Relaxed structures: Ga3Al3B2P8

The amount of Si in Ga3Al3B2P8 was varied, by putting it in place of one Ga atom (site 2 of 3) in cells of 48 and 32 atoms. In each cell the atoms and the lattice relaxed.

Ga3Al3B2P8 (R3m), relaxed in r2SCAN+D3(BJ):
{"group": "R3m", "cell": {"a": 3.695, "c": 73.134}, "sites": [["Al", "3a", 0, 0, 0.1221], ["Al", "3a", 0, 0, 0.6302], ["Al", "3a", 0, 0, 0.7447], ["B", "3a", 0, 0, 0.0041], ["B", "3a", 0, 0, 0.3724], ["Ga", "3a", 0, 0, 0.2531], ["Ga", "3a", 0, 0, 0.4993], ["Ga", "3a", 0, 0, 0.8762], ["P", "3a", 0, 0, 0.0307], ["P", "3a", 0, 0, 0.1542], ["P", "3a", 0, 0, 0.285], ["P", "3a", 0, 0, 0.3993], ["P", "3a", 0, 0, 0.5312], ["P", "3a", 0, 0, 0.6625], ["P", "3a", 0, 0, 0.7768], ["P", "3a", 0, 0, 0.9081]]}

Si substituting for Ga (site 2 of 3) in Ga3Al3B2P8 (R3m), 11.1% Si, relaxed in r2SCAN:
48
Lattice="5.5481 -3.2032 0.0427 -5.5462 -3.1998 -0.0214 1.7076 -0.9859 -24.4856" pbc="T T T"
B -0.115 -4.201 -24.184
B 3.584 -4.202 -24.16
B 1.733 -1.002 -24.181
P -0.124 -4.196 -22.233
P 3.573 -4.197 -22.21
P 1.723 -0.995 -22.231
B -1.978 -5.259 -21.635
B 1.72 -5.261 -21.615
B -0.131 -2.06 -21.635
P -1.988 -5.252 -19.657
P -0.142 -2.054 -19.657
P 1.709 -5.255 -19.637
Al -1.997 -3.115 -18.778
Al 1.704 -3.117 -18.762
Al 5.401 -3.119 -18.74
P -1.999 -3.114 -16.413
P 1.705 -3.117 -16.399
P 5.402 -3.12 -16.378
Al -0.15 -4.181 -15.54
Al 3.549 -4.178 -15.506
Al 1.695 -0.983 -15.527
P -0.128 -4.194 -13.172
P 1.704 -0.998 -13.154
P 3.567 -4.179 -13.133
Ga 1.719 -5.26 -12.306
Ga -1.983 -5.234 -12.312
Ga -0.155 -2.067 -12.312
P 1.857 -5.34 -9.926
P -1.893 -5.249 -9.927
P -0.097 -2.138 -9.927
Si -1.903 -3.169 -9.082
Ga -0.04 -6.369 -9.022
Ga 1.8 -3.182 -9.022
P -1.813 -3.221 -6.823
P 0.028 -6.415 -6.71
P 1.873 -3.218 -6.71
Ga -3.671 -4.278 -5.891
Ga 0.026 -4.283 -5.847
Ga 3.721 -4.287 -5.848
P -3.645 -4.286 -3.559
P 0.038 -4.29 -3.519
P 3.741 -4.306 -3.516
Al 0.044 -2.15 -2.65
Al 1.887 -5.357 -2.625
Al 3.734 -2.165 -2.629
P 3.727 -2.156 -0.265
P -3.668 -2.15 -0.306
P 0.033 -2.148 -0.287

Si substituting for Ga (site 2 of 3) in Ga3Al3B2P8 (R3m), 11.1% Si, relaxed in PBEsol:
48
Lattice="5.5216 -3.1879 0.0481 -5.5187 -3.1828 -0.0241 1.6815 -0.9708 -24.4787" pbc="T T T"
B -0.129 -4.171 -24.178
B 3.552 -4.172 -24.15
B 1.709 -0.988 -24.174
P -0.139 -4.165 -22.23
P 3.539 -4.167 -22.203
P 1.698 -0.98 -22.227
B -1.985 -5.222 -21.648
B 1.695 -5.225 -21.624
B -0.147 -2.039 -21.648
P -1.998 -5.213 -19.677
P 1.681 -5.217 -19.654
P -0.161 -2.032 -19.677
Al -2.008 -3.086 -18.783
Al 1.675 -3.089 -18.765
Al 5.354 -3.092 -18.741
P -2.008 -3.087 -16.423
P 1.68 -3.091 -16.408
P 5.358 -3.095 -16.384
Al -0.168 -4.149 -15.536
Al 3.514 -4.146 -15.497
Al 1.667 -0.968 -15.521
P -0.141 -4.165 -13.172
P 1.681 -0.987 -13.152
P 3.536 -4.148 -13.128
Ga -1.988 -5.197 -12.301
Ga 1.696 -5.225 -12.296
Ga -0.17 -2.049 -12.301
P 1.841 -5.309 -9.926
P -1.888 -5.223 -9.927
P -0.098 -2.122 -9.927
Si -1.899 -3.149 -9.076
Ga -0.044 -6.333 -9.008
Ga 1.785 -3.164 -9.008
P -1.798 -3.208 -6.819
P 0.032 -6.384 -6.701
P 1.868 -3.205 -6.701
Ga -3.648 -4.256 -5.88
Ga 0.029 -4.262 -5.83
Ga 3.706 -4.27 -5.832
P -3.62 -4.266 -3.555
P 0.044 -4.271 -3.509
P 3.729 -4.289 -3.507
Al 1.883 -5.333 -2.6
Al 3.72 -2.159 -2.605
Al 0.05 -2.14 -2.629
P -3.647 -2.14 -0.286
P 0.036 -2.139 -0.265
P 3.712 -2.148 -0.241

Si substituting for Ga (site 2 of 3) in Ga3Al3B2P8 (R3m), 11.1% Si, relaxed in r2SCAN+D3(BJ):
48
Lattice="5.5236 -3.189 0.0434 -5.5217 -3.1858 -0.0217 1.6972 -0.9799 -24.3974" pbc="T T T"
B -0.117 -4.182 -24.1
B 3.567 -4.182 -24.075
B 1.724 -0.997 -24.097
P -0.126 -4.176 -22.154
P 1.713 -0.989 -22.152
P 3.555 -4.177 -22.13
B -1.971 -5.235 -21.56
B -0.132 -2.049 -21.56
B 1.71 -5.237 -21.539
P -1.982 -5.227 -19.587
P 1.699 -5.23 -19.566
P -0.144 -2.043 -19.587
Al -1.991 -3.1 -18.707
Al 1.694 -3.102 -18.691
Al 5.375 -3.104 -18.669
P -1.993 -3.098 -16.353
P 1.694 -3.102 -16.339
P 5.375 -3.105 -16.318
Al -0.152 -4.161 -15.48
Al 1.684 -0.977 -15.468
Al 3.53 -4.158 -15.446
P -0.131 -4.173 -13.124
P 3.548 -4.159 -13.084
P 1.693 -0.992 -13.106
Ga -1.978 -5.21 -12.264
Ga 1.707 -5.235 -12.258
Ga -0.157 -2.056 -12.264
P 1.846 -5.315 -9.892
P -1.887 -5.226 -9.893
P -0.097 -2.127 -9.893
Si -1.896 -3.154 -9.051
Ga -0.042 -6.34 -8.989
Ga 1.79 -3.167 -8.989
P -1.804 -3.208 -6.801
P 0.028 -6.387 -6.688
P 1.866 -3.205 -6.688
Ga -3.654 -4.259 -5.87
Ga 0.026 -4.264 -5.825
Ga 3.705 -4.269 -5.826
P -3.627 -4.268 -3.549
P 0.039 -4.272 -3.508
P 3.726 -4.288 -3.506
Al 1.88 -5.334 -2.614
Al 3.719 -2.157 -2.618
Al 0.046 -2.141 -2.64
P -3.651 -2.141 -0.305
P 0.033 -2.139 -0.286
P 3.711 -2.147 -0.264

Si substituting for Ga (site 2 of 3) in Ga3Al3B2P8 (R3m), 16.7% Si, spin-polarized, relaxed in r2SCAN:
32
Lattice="-1.8528 3.2092 0 1.8528 3.2092 0 -1.8528 1.0697 -48.7671" pbc="T T T"
B 0 4.279 -48.516
P 0 4.279 -46.566
B -1.853 3.209 -45.961
P -1.853 3.209 -43.985
Al -1.853 5.349 -43.1
P -1.853 5.349 -40.744
Al 0 4.279 -39.864
P 0 4.279 -37.508
Ga -1.853 3.209 -36.642
P -1.853 3.209 -34.301
Ga -1.853 5.349 -33.444
P -1.853 5.349 -31.101
Ga 0 4.279 -30.244
P 0 4.279 -27.897
Al -1.853 3.209 -27.027
P -1.853 3.209 -24.655
B 0 2.139 -24.054
P 0 2.139 -22.105
B 0 4.279 -21.495
P 0 4.279 -19.514
Al -1.853 3.209 -18.638
P -1.853 3.209 -16.272
Al 0 2.139 -15.407
P 0 2.139 -13.031
Ga 0 4.279 -12.196
P 0 4.279 -9.797
Si -1.853 3.209 -9.034
P -1.853 3.209 -6.805
Ga 0 2.139 -5.921
P 0 2.139 -3.593
Al 0 4.279 -2.704
P 0 4.279 -0.344

Si substituting for Ga (site 2 of 3) in Ga3Al3B2P8 (R3m), 16.7% Si, spin-polarized, relaxed in PBEsol:
32
Lattice="-1.8437 3.1934 0 1.8437 3.1934 0 -1.8437 1.0645 -48.7609" pbc="T T T"
B 0 4.258 -48.507
P 0 4.258 -46.559
B -1.844 3.193 -45.972
P -1.844 3.193 -44.003
Al -1.844 5.322 -43.105
P -1.844 5.322 -40.752
Al 0 4.258 -39.86
P 0 4.258 -37.506
Ga -1.844 3.193 -36.634
P -1.844 3.193 -34.298
Ga -1.844 5.322 -33.434
P -1.844 5.322 -31.097
Ga 0 4.258 -30.234
P 0 4.258 -27.893
Al -1.844 3.193 -27.009
P -1.844 3.193 -24.636
B 0 2.129 -24.055
P 0 2.129 -22.108
B 0 4.258 -21.509
P 0 4.258 -19.538
Al -1.844 3.193 -18.645
P -1.844 3.193 -16.286
Al 0 2.129 -15.406
P 0 2.129 -13.036
Ga 0 4.258 -12.191
P 0 4.258 -9.801
Si -1.844 3.193 -9.019
P -1.844 3.193 -6.793
Ga 0 2.129 -5.902
P 0 2.129 -3.581
Al 0 4.258 -2.678
P 0 4.258 -0.318
